Relaxed structures: ZrNb2C2

In ZrNb2C2, every Zr atom was replaced by Al, Ti, V or Hf. Each began in the structure of ZrNb2C2, and the atoms and the lattice relaxed within its symmetry.

ZrNb2C2 (Immm), relaxed in MS1 (VASP):
{"group": "Immm", "cell": {"a": 3.24, "b": 4.361, "c": 9.972}, "sites": [["C", "4j", 0, 0.5, 0.3325], ["Nb", "4i", 0, 0, 0.3133], ["Zr", "2a", 0, 0, 0]]}

ZrNb2C2 (Immm), relaxed in HSEsol+SOC (our DFT code):
{"group": "Immm", "cell": {"a": 3.215, "b": 4.324, "c": 9.87}, "sites": [["C", "4j", 0, 0.5, 0.3322], ["Nb", "4i", 0, 0, 0.3135], ["Zr", "2a", 0, 0, 0]]}

AlNb2C2 (Immm), unstable to distortion according to a learned potential, relaxed in PBEsol (our DFT code):
{"group": "Immm", "cell": {"a": 3.124, "b": 4.36, "c": 8.964}, "sites": [["Al", "2a", 0, 0, 0], ["C", "4j", 0, 0.5, 0.3397], ["Nb", "4i", 0, 0, 0.3257]]}

AlNb2C2 (Immm), unstable to distortion according to a learned potential, relaxed in r2SCAN+SOC (our DFT code):
{"group": "Immm", "cell": {"a": 3.141, "b": 4.388, "c": 8.995}, "sites": [["Al", "2a", 0, 0, 0], ["C", "4j", 0, 0.5, 0.3392], ["Nb", "4i", 0, 0, 0.3266]]}

AlNb2C2 (Immm), unstable to distortion according to a learned potential, relaxed in MS1 (VASP):
{"group": "Immm", "cell": {"a": 3.136, "b": 4.379, "c": 8.989}, "sites": [["Al", "2a", 0, 0, 0], ["C", "4j", 0, 0.5, 0.3402], ["Nb", "4i", 0, 0, 0.3257]]}

AlNb2C2 (Immm), unstable to distortion according to a learned potential, relaxed in HSE06 (our DFT code):
{"group": "Immm", "cell": {"a": 3.136, "b": 4.356, "c": 8.963}, "sites": [["Al", "2a", 0, 0, 0], ["C", "4j", 0, 0.5, 0.3394], ["Nb", "4i", 0, 0, 0.3253]]}

AlNb2C2 (Immm), unstable to distortion according to a learned potential, relaxed in HSEsol+SOC (our DFT code):
{"group": "Immm", "cell": {"a": 3.121, "b": 4.337, "c": 8.919}, "sites": [["Al", "2a", 0, 0, 0], ["C", "4j", 0, 0.5, 0.3394], ["Nb", "4i", 0, 0, 0.3254]]}

TiNb2C2 (Immm), relaxed in MS1 (VASP):
{"group": "Immm", "cell": {"a": 3.136, "b": 4.387, "c": 9.352}, "sites": [["C", "4j", 0, 0.5, 0.3382], ["Nb", "4i", 0, 0, 0.319], ["Ti", "2a", 0, 0, 0]]}

TiNb2C2 (Immm), relaxed in HSEsol+SOC (our DFT code):
{"group": "Immm", "cell": {"a": 3.107, "b": 4.341, "c": 9.265}, "sites": [["C", "4j", 0, 0.5, 0.339], ["Nb", "4i", 0, 0, 0.3184], ["Ti", "2a", 0, 0, 0]]}

VNb2C2 (Immm), relaxed in PBEsol (our DFT code):
{"group": "Immm", "cell": {"a": 3.014, "b": 4.437, "c": 8.877}, "sites": [["C", "4j", 0, 0.5, 0.34], ["Nb", "4i", 0, 0, 0.3272], ["V", "2a", 0, 0, 0]]}

VNb2C2 (Immm), relaxed in r2SCAN+SOC (our DFT code):
{"group": "Immm", "cell": {"a": 3.034, "b": 4.476, "c": 8.929}, "sites": [["C", "4j", 0, 0.5, 0.3397], ["Nb", "4i", 0, 0, 0.3268], ["V", "2a", 0, 0, 0]]}

VNb2C2 (Immm), relaxed in MS1 (VASP):
{"group": "Immm", "cell": {"a": 3.036, "b": 4.463, "c": 8.928}, "sites": [["C", "4j", 0, 0.5, 0.3402], ["Nb", "4i", 0, 0, 0.3259], ["V", "2a", 0, 0, 0]]}

VNb2C2 (Immm), relaxed in HSE06 (our DFT code):
{"group": "Immm", "cell": {"a": 3.024, "b": 4.45, "c": 8.87}, "sites": [["C", "4j", 0, 0.5, 0.3408], ["Nb", "4i", 0, 0, 0.3249], ["V", "2a", 0, 0, 0]]}

VNb2C2 (Immm), relaxed in HSEsol+SOC (our DFT code):
{"group": "Immm", "cell": {"a": 3.004, "b": 4.426, "c": 8.822}, "sites": [["C", "4j", 0, 0.5, 0.341], ["Nb", "4i", 0, 0, 0.3257], ["V", "2a", 0, 0, 0]]}

HfNb2C2 (Immm), relaxed in MS1 (VASP):
{"group": "Immm", "cell": {"a": 3.213, "b": 4.359, "c": 9.829}, "sites": [["C", "4j", 0, 0.5, 0.335], ["Hf", "2a", 0, 0, 0], ["Nb", "4i", 0, 0, 0.3147]]}

HfNb2C2 (Immm), relaxed in HSEsol+SOC (our DFT code):
{"group": "Immm", "cell": {"a": 3.196, "b": 4.321, "c": 9.783}, "sites": [["C", "4j", 0, 0.5, 0.334], ["Hf", "2a", 0, 0, 0], ["Nb", "4i", 0, 0, 0.3144]]}

AlNb2C2 (Immm), held on the lattice of ZrNb2C2, relaxed in r2SCAN (our DFT code):
{"group": "Immm", "cell": {"a": 3.247, "b": 4.369, "c": 9.983}, "sites": [["Al", "2a", 0, 0, 0], ["C", "4j", 0, 0.5, 0.3402], ["Nb", "4i", 0, 0, 0.3147]]}

AlNb2C2 (Immm), held on the lattice of ZrNb2C2, relaxed in PBEsol (our DFT code):
{"group": "Immm", "cell": {"a": 3.22, "b": 4.348, "c": 9.878}, "sites": [["Al", "2a", 0, 0, 0], ["C", "4j", 0, 0.5, 0.3402], ["Nb", "4i", 0, 0, 0.3149]]}

AlNb2C2 (Immm), held on the lattice of ZrNb2C2, relaxed in r2SCAN+SOC (our DFT code):
{"group": "Immm", "cell": {"a": 3.248, "b": 4.369, "c": 9.981}, "sites": [["Al", "2a", 0, 0, 0], ["C", "4j", 0, 0.5, 0.3402], ["Nb", "4i", 0, 0, 0.3147]]}

AlNb2C2 (Immm), held on the lattice of ZrNb2C2, relaxed in MS1 (VASP):
{"group": "Immm", "cell": {"a": 3.24, "b": 4.361, "c": 9.972}, "sites": [["Al", "2a", 0, 0, 0], ["C", "4j", 0, 0.5, 0.3409], ["Nb", "4i", 0, 0, 0.3141]]}

AlNb2C2 (Immm), held on the lattice of ZrNb2C2, relaxed in HSE06 (our DFT code):
{"group": "Immm", "cell": {"a": 3.232, "b": 4.343, "c": 9.932}, "sites": [["Al", "2a", 0, 0, 0], ["C", "4j", 0, 0.5, 0.3401], ["Nb", "4i", 0, 0, 0.3138]]}

AlNb2C2 (Immm), held on the lattice of ZrNb2C2, relaxed in HSEsol+SOC (our DFT code):
{"group": "Immm", "cell": {"a": 3.215, "b": 4.323, "c": 9.87}, "sites": [["Al", "2a", 0, 0, 0], ["C", "4j", 0, 0.5, 0.3401], ["Nb", "4i", 0, 0, 0.3142]]}
